Crystal record: YPdGe2 (R-3m)

The starting structure is a calculated one from the Alexandria database (agm001989039).

We optimised the atoms and lattice with plane-wave r2SCAN in our DFT code, keeping the symmetry. For comparison we relaxed it with PBEsol (our DFT code).

Computing times, on virtual CPUs of a shared AMD EPYC server
Method | k-points | One run
r2SCAN (our DFT code) | 11×11×11 | 44 s on 1 CPU
PBEsol (our DFT code) | 11×11×11 | 32 s on 1 CPU
rSCAN (GPAW) | 11×11×11 | not given
HSE06 (our DFT code) | 9×9×9 | 38 s on 6 CPUs
HSEsol (our DFT code) | 9×9×9 | 37 s on 6 CPUs
RPA@r2SCAN (VASP) | n/a | not given
One run is the wall time to compute the 4-atom cell from scratch, at fixed geometry with those k-points, plus any analysis of its bands, orbitals and charges, which differs between methods. The RPA's time for a cell covers about twenty starts of its program, on the primitive cell and several k-meshes, which count as one run.

The plasma energy is the unscreened one, from the bands' slopes on the Fermi surface, which was sampled on a fine grid of its own, and not on the k-mesh. It is not the plasmon's energy, which is shifted by transitions between bands. Among metals that have been measured, Drude fits to optical data mostly come within 10% of such values for simple and noble metals. They are up to about 40% lower for transition metals and their compounds, and lower still for strongly correlated ones. The mean over directions is a root mean square. The resistivity is only the part that phonons cause in a perfect, ordered crystal, by the Boltzmann equation with harmonic phonons and no thermal expansion. In tests, half of 74 compounds measured 1.1 to 2 times r2SCAN's value, or 1.2 to 2.1 times PBEsol's, in part from their defects. A quarter measured more, carbides often several times as much, and a few about a third less than was computed. The mean over directions is the inverse of the mean conductivity, and is near a polycrystal's value.

The crystal is trigonal (R-3m). Its primitive cell in extended XYZ format, in Å:
4
Lattice="-4.1653 0 0 2.0827 -3.6073 0 2.0827 1.2024 5.1217" pbc="T T T"
Ge 0 0 3.428
Ge 0 -2.405 1.694
Y 0 0 0
Pd 2.083 -1.202 2.561

Formation energy (eV/atom): r2SCAN gives −0.756, PBEsol gives −0.791
Volume per atom (Å³): r2SCAN gives 19.24, PBEsol gives 18.69
Resistivity from phonons at 300 K (mean over directions), in μΩ cm: r2SCAN gives 22.9, PBEsol gives 25.3
Drude plasma energy (mean over directions), in eV: r2SCAN gives 4.35, PBEsol gives 4.58

It has no band gap in r2SCAN. It has none in HSE06 or HSEsol either.

At 0 K, r2SCAN finds no imaginary vibration in a supercell of 256 atoms. The RPA's numerical error is about 5 meV per atom in a crystal with a clear gap and 15 in one without, or at times three times that, so it doesn't resolve smaller differences. In RPA@r2SCAN (VASP), at the r2SCAN geometry, this crystal's formation energy from the elements is −0.738 eV/atom.